Relaxed structures: Mg5PdZn2

In Mg5PdZn2, one Pd atom in 8 was replaced by Co, Ag or Au. All runs used one cell of 64 atoms, in which the atoms and the lattice relaxed.

Mg5PdZn2 (Fmmm), relaxed in PBEsol:
{"group": "Fmmm", "cell": {"a": 9.798, "b": 9.89, "c": 12.175}, "sites": [["Mg", "8e", 0.25, 0.25, 0], ["Mg", "16m", 0, 0.1694, 0.3471], ["Mg", "16n", 0.1697, 0, 0.153], ["Pd", "8f", 0.25, 0.25, 0.25], ["Zn", "8g", 0.1261, 0, 0.5], ["Zn", "8h", 0, 0.125, 0]]}

Mg5PdZn2 (Fmmm), relaxed in HSE06:
{"group": "Fmmm", "cell": {"a": 9.935, "b": 10.04, "c": 12.202}, "sites": [["Mg", "8e", 0.25, 0.25, 0], ["Mg", "16m", 0, 0.1689, 0.1536], ["Mg", "16n", 0.1692, 0, 0.3461], ["Pd", "8f", 0.25, 0.25, 0.25], ["Zn", "8g", 0.127, 0, 0], ["Zn", "8h", 0, 0.1256, 0.5]]}

Mg5PdZn2 (Fmmm), relaxed in HSE03:
{"group": "Fmmm", "cell": {"a": 9.933, "b": 10.039, "c": 12.229}, "sites": [["Mg", "8e", 0.25, 0.25, 0], ["Mg", "16m", 0, 0.1689, 0.3463], ["Mg", "16n", 0.1692, 0, 0.1539], ["Pd", "8f", 0.25, 0.25, 0.25], ["Zn", "8g", 0.127, 0, 0.5], ["Zn", "8h", 0, 0.1256, 0]]}

Co substituting for Pd in Mg5PdZn2 (Fmmm), 1 in 8, spin-polarized, relaxed in PBEsol:
{"group": "I222", "cell": {"a": 9.775, "b": 12.191, "c": 19.737}, "sites": [["Co", "2c", 0, 0, 0.5], ["Mg", "4g", 0, 0.2526, 0], ["Mg", "4h", 0, 0.2488, 0.5], ["Mg", "8k", 0.0002, 0.2491, 0.25], ["Mg", "8k", 0.0793, 0.0977, 0.125], ["Mg", "8k", 0.0799, 0.0954, 0.622], ["Mg", "8k", 0.0805, 0.4035, 0.1254], ["Mg", "8k", 0.0806, 0.4031, 0.6248], ["Mg", "8k", 0.2437, 0.0954, 0.4598], ["Mg", "8k", 0.2496, 0.0971, 0.9597], ["Mg", "8k", 0.2497, 0.097, 0.7908], ["Mg", "8k", 0.2497, 0.4027, 0.7896], ["Pd", "2a", 0, 0, 0], ["Pd", "2b", 0, 0.5, 0.5], ["Pd", "2d", 0, 0.5, 0], ["Pd", "4i", 0, 0, 0.2505], ["Pd", "4j", 0, 0.5, 0.2504], ["Zn", "8k", 0.123, 0.2495, 0.3749], ["Zn", "8k", 0.1247, 0.2516, 0.8754], ["Zn", "8k", 0.249, 0.2485, 0.6872], ["Zn", "8k", 0.2497, 0.2506, 0.062]]}

Co substituting for Pd in Mg5PdZn2 (Fmmm), 1 in 8, spin-polarized, relaxed in r2SCAN (doubtful):
{"group": "I222", "cell": {"a": 9.82, "b": 12.24, "c": 19.834}, "sites": [["Co", "2c", 0, 0, 0.5], ["Mg", "4g", 0, 0.2475, 0], ["Mg", "4h", 0, 0.2526, 0.5], ["Mg", "8k", 0.0004, 0.249, 0.7501], ["Mg", "8k", 0.0789, 0.4023, 0.6257], ["Mg", "8k", 0.0794, 0.402, 0.1249], ["Mg", "8k", 0.0804, 0.0971, 0.1248], ["Mg", "8k", 0.0838, 0.0959, 0.627], ["Mg", "8k", 0.247, 0.4019, 0.9599], ["Mg", "8k", 0.2482, 0.4018, 0.2905], ["Mg", "8k", 0.2493, 0.4028, 0.7898], ["Mg", "8k", 0.2494, 0.4026, 0.4595], ["Pd", "2a", 0, 0, 0], ["Pd", "2b", 0, 0.5, 0.5], ["Pd", "2d", 0, 0.5, 0], ["Pd", "4i", 0, 0, 0.2492], ["Pd", "4j", 0, 0.5, 0.2497], ["Zn", "8k", 0.123, 0.2465, 0.3754], ["Zn", "8k", 0.1245, 0.2495, 0.8749], ["Zn", "8k", 0.249, 0.25, 0.5628], ["Zn", "8k", 0.2492, 0.2496, 0.1875]]}

Ag substituting for Pd in Mg5PdZn2 (Fmmm), 1 in 8, relaxed in PBEsol:
{"group": "I222", "cell": {"a": 9.813, "b": 12.225, "c": 19.787}, "sites": [["Ag", "2b", 0, 0.5, 0.5], ["Mg", "4g", 0, 0.2534, 0], ["Mg", "4h", 0, 0.2445, 0.5], ["Mg", "8k", 0.0002, 0.2493, 0.2499], ["Mg", "8k", 0.0792, 0.0978, 0.8752], ["Mg", "8k", 0.0793, 0.0972, 0.3744], ["Mg", "8k", 0.0813, 0.4019, 0.3709], ["Mg", "8k", 0.0815, 0.4038, 0.8754], ["Mg", "8k", 0.2421, 0.0986, 0.0408], ["Mg", "8k", 0.2488, 0.0972, 0.7101], ["Mg", "8k", 0.25, 0.0969, 0.2094], ["Mg", "8k", 0.25, 0.4031, 0.0401], ["Pd", "2a", 0, 0, 0], ["Pd", "2c", 0, 0, 0.5], ["Pd", "2d", 0, 0.5, 0], ["Pd", "4i", 0, 0, 0.2496], ["Pd", "4j", 0, 0.5, 0.2488], ["Zn", "8k", 0.1234, 0.2522, 0.1255], ["Zn", "8k", 0.1244, 0.251, 0.6245], ["Zn", "8k", 0.2486, 0.2507, 0.4372], ["Zn", "8k", 0.2487, 0.2514, 0.8123]]}

Ag substituting for Pd in Mg5PdZn2 (Fmmm), 1 in 8, relaxed in r2SCAN:
{"group": "I222", "cell": {"a": 9.842, "b": 12.246, "c": 19.85}, "sites": [["Ag", "2c", 0, 0, 0.5], ["Mg", "4g", 0, 0.2466, 0], ["Mg", "4h", 0, 0.2552, 0.5], ["Mg", "8k", 0.0002, 0.2505, 0.7501], ["Mg", "8k", 0.0791, 0.4018, 0.1248], ["Mg", "8k", 0.0793, 0.4024, 0.6256], ["Mg", "8k", 0.0814, 0.0985, 0.6293], ["Mg", "8k", 0.0816, 0.0966, 0.1246], ["Mg", "8k", 0.2418, 0.401, 0.9591], ["Mg", "8k", 0.2486, 0.4024, 0.2899], ["Mg", "8k", 0.2499, 0.4027, 0.4598], ["Mg", "8k", 0.2499, 0.4026, 0.7906], ["Pd", "2a", 0, 0, 0], ["Pd", "2b", 0, 0.5, 0.5], ["Pd", "2d", 0, 0.5, 0], ["Pd", "4i", 0, 0, 0.2487], ["Pd", "4j", 0, 0.5, 0.2496], ["Zn", "8k", 0.1235, 0.2477, 0.8745], ["Zn", "8k", 0.1246, 0.249, 0.3755], ["Zn", "8k", 0.2485, 0.2493, 0.5629], ["Zn", "8k", 0.2486, 0.2485, 0.1876]]}

Au substituting for Pd in Mg5PdZn2 (Fmmm), 1 in 8, relaxed in PBEsol:
{"group": "I222", "cell": {"a": 9.8, "b": 12.223, "c": 19.763}, "sites": [["Au", "2c", 0, 0, 0.5], ["Mg", "4g", 0, 0.2476, 0], ["Mg", "4h", 0, 0.2537, 0.5], ["Mg", "8k", 0, 0.2506, 0.75], ["Mg", "8k", 0.0798, 0.4032, 0.6255], ["Mg", "8k", 0.08, 0.4027, 0.1247], ["Mg", "8k", 0.0801, 0.0981, 0.6269], ["Mg", "8k", 0.0805, 0.0966, 0.1252], ["Mg", "8k", 0.2461, 0.4015, 0.9599], ["Mg", "8k", 0.2497, 0.097, 0.2906], ["Mg", "8k", 0.2498, 0.403, 0.2899], ["Mg", "8k", 0.2498, 0.0967, 0.9596], ["Pd", "2a", 0, 0, 0], ["Pd", "2b", 0, 0.5, 0.5], ["Pd", "2d", 0, 0.5, 0], ["Pd", "4i", 0, 0, 0.2499], ["Pd", "4j", 0, 0.5, 0.2496], ["Zn", "8k", 0.1234, 0.249, 0.8747], ["Zn", "8k", 0.1245, 0.2503, 0.3752], ["Zn", "8k", 0.2494, 0.2493, 0.1877], ["Zn", "8k", 0.2494, 0.2506, 0.5628]]}

Au substituting for Pd in Mg5PdZn2 (Fmmm), 1 in 8, relaxed in r2SCAN:
{"group": "I222", "cell": {"a": 9.83, "b": 12.245, "c": 19.822}, "sites": [["Au", "2c", 0, 0, 0.5], ["Mg", "4g", 0, 0.2478, 0], ["Mg", "4h", 0, 0.2538, 0.5], ["Mg", "8k", 0, 0.2506, 0.75], ["Mg", "8k", 0.08, 0.0986, 0.6266], ["Mg", "8k", 0.08, 0.4029, 0.6255], ["Mg", "8k", 0.0801, 0.4023, 0.1246], ["Mg", "8k", 0.0804, 0.097, 0.1253], ["Mg", "8k", 0.2466, 0.4011, 0.96], ["Mg", "8k", 0.2497, 0.0974, 0.2907], ["Mg", "8k", 0.2497, 0.0969, 0.9595], ["Mg", "8k", 0.25, 0.4027, 0.2899], ["Pd", "2a", 0, 0, 0], ["Pd", "2b", 0, 0.5, 0.5], ["Pd", "2d", 0, 0.5, 0], ["Pd", "4i", 0, 0, 0.2501], ["Pd", "4j", 0, 0.5, 0.2496], ["Zn", "8k", 0.1236, 0.2491, 0.8748], ["Zn", "8k", 0.1247, 0.2506, 0.3752], ["Zn", "8k", 0.2494, 0.2493, 0.1876], ["Zn", "8k", 0.2495, 0.251, 0.5629]]}

Au substituting for Pd in Mg5PdZn2 (Fmmm), 1 in 8, relaxed in HSE06:
{"group": "I222", "cell": {"a": 9.924, "b": 12.303, "c": 20.021}, "sites": [["Au", "2c", 0, 0, 0.5], ["Mg", "4g", 0, 0.2472, 0], ["Mg", "4h", 0, 0.2544, 0.5], ["Mg", "8k", 0.0001, 0.2508, 0.75], ["Mg", "8k", 0.0803, 0.404, 0.6256], ["Mg", "8k", 0.0804, 0.0973, 0.6269], ["Mg", "8k", 0.0804, 0.4035, 0.1245], ["Mg", "8k", 0.0807, 0.0957, 0.1253], ["Mg", "8k", 0.2459, 0.4021, 0.9599], ["Mg", "8k", 0.2496, 0.0963, 0.2908], ["Mg", "8k", 0.2497, 0.0958, 0.9594], ["Mg", "8k", 0.25, 0.4038, 0.29], ["Pd", "2a", 0, 0, 0], ["Pd", "2b", 0, 0.5, 0.5], ["Pd", "2d", 0, 0.5, 0], ["Pd", "4i", 0, 0, 0.25], ["Pd", "4j", 0, 0.5, 0.2496], ["Zn", "8k", 0.1226, 0.2491, 0.8747], ["Zn", "8k", 0.1238, 0.2504, 0.3753], ["Zn", "8k", 0.2493, 0.2493, 0.188], ["Zn", "8k", 0.2494, 0.251, 0.5625]]}

Au substituting for Pd in Mg5PdZn2 (Fmmm), 1 in 8, relaxed in HSE03:
{"group": "I222", "cell": {"a": 9.924, "b": 12.323, "c": 20.024}, "sites": [["Au", "2c", 0, 0, 0.5], ["Mg", "4g", 0, 0.2472, 0], ["Mg", "4h", 0, 0.2544, 0.5], ["Mg", "8k", 0.0001, 0.2508, 0.75], ["Mg", "8k", 0.0803, 0.404, 0.6256], ["Mg", "8k", 0.0804, 0.4035, 0.1246], ["Mg", "8k", 0.0805, 0.0973, 0.627], ["Mg", "8k", 0.0809, 0.0957, 0.1253], ["Mg", "8k", 0.2458, 0.4022, 0.9599], ["Mg", "8k", 0.2497, 0.0962, 0.2908], ["Mg", "8k", 0.2497, 0.0958, 0.9594], ["Mg", "8k", 0.2499, 0.4038, 0.29], ["Pd", "2a", 0, 0, 0], ["Pd", "2b", 0, 0.5, 0.5], ["Pd", "2d", 0, 0.5, 0], ["Pd", "4i", 0, 0, 0.25], ["Pd", "4j", 0, 0.5, 0.2496], ["Zn", "8k", 0.1226, 0.249, 0.8747], ["Zn", "8k", 0.1237, 0.2504, 0.3753], ["Zn", "8k", 0.2493, 0.2493, 0.1881], ["Zn", "8k", 0.2494, 0.2509, 0.5625]]}
